Relaxed structures: CuO

Biaxial strain was applied to CuO in the (001) plane. Positive strain is tensile. The atoms and the rest of the lattice relaxed, so that the only stress is the imposed one.

CuO (P42/mmc), +3% biaxial strain in the (001) plane, relaxed in PBE (Quantum ESPRESSO) (doubtful):
{"group": "P4_2/mmc", "cell": {"a": 3.032, "c": 5.059}, "sites": [["Cu", "2c", 0, 0.5, 0], ["O", "2f", 0.5, 0.5, 0.25]]}

CuO (P42/mmc), +3% biaxial strain in the (001) plane, other dimensions held, relaxed in PBE (Quantum ESPRESSO) (doubtful):
{"group": "P4_2/mmc", "cell": {"a": 3.032, "c": 5.16}, "sites": [["Cu", "2c", 0, 0.5, 0], ["O", "2f", 0.5, 0.5, 0.25]]}
